Crystal record: Hf3V2C2N3 (R3m)

Hf3V2C2N3 was derived from Hf3Cr2C2N3 (R3m; itself made from HfN by substitution) by replacing Cr by V.

Method
Our DFT code relaxed the cell in PBEsol, with our DFT code's soft PAW datasets, plane waves to 420 eV, Gaussian smearing of 0.1 eV. That geometry also served for the hybrid HSE06 (our DFT code). A copy was also relaxed with the machine-learned potential MACE-MPA-0.

Computing times, on virtual CPUs of a shared AMD EPYC server
Method | k-points | One run
PBEsol (our DFT code) | 12×12×12 | 2.1 min on 1 CPU
r2SCAN (VASP) | 12×12×12 | not given
HSE06 (our DFT code) | 11×11×11 | 84 s on 16 CPUs
MACE-MPA-0 | n/a | under 1 s on 1 CPU
PBEsol+DMFT (w2dynamics) | 12×12×12 | not given
One run is the wall time to compute the 10-atom cell from scratch, at fixed geometry with those k-points, plus any analysis of its bands, orbitals and charges, which differs between methods. DMFT's k-points and times are for primitive cells, which can have fewer atoms, and one run covers its bands and all the iterations of its loop.

The formation energy's elemental references include diamond-cubic C. HSE06 tends to make a metal's bands too wide and its moments too large, so a GGA is often nearer to measurement. The density of states is a broadened average over interpolated bands, and can be 20% or more from the value at the Fermi level itself.

Properties
Property | Method and value
Formation energy (eV/atom) | PBEsol gives −1.252, MACE-MPA-0 gives −1.233
Volume per atom (Å³) | PBEsol gives 10.54, MACE-MPA-0 gives 10.79
Bulk modulus (GPa) | MACE-MPA-0 gives 265
Density of states at E_F (states/eV per atom) | PBEsol gives 0.39, HSE06 gives 0.30

It has no band gap in PBEsol, and the states at the Fermi level are mainly V d and Hf d. It has none in HSE06 either. Dynamical mean-field theory (PBEsol+DMFT in w2dynamics; U = 5.8 eV and J = 0.64 eV on V d; a static U of 6 eV on N p) describes the paramagnet at 600 K. Such results depend on U and J, and some true Mott insulators stay metals. The paramagnet is a Fermi liquid. It has a mass enhancement of 1.3 and no large unscreened d moment.

Stability
At 0 K, MACE-MPA-0 finds no imaginary vibration in a supercell of 40 atoms.

Structure
The crystal is trigonal (R3m). Its primitive cell in extended XYZ format, in Å:
10
Lattice="-3.1303 0 0 1.5652 -2.711 0 1.5652 0.9037 12.4144" pbc="T T T"
C 0 -1.807 8.598
C 0 0 3.707
N 0 0 11.32
N -1.565 -0.904 5.98
N 0 -1.807 1.414
V 0 -1.807 4.728
V -1.565 -0.904 2.713
Hf 0 0 0.194
Hf 1.565 -0.904 9.929
Hf 0 0 7.28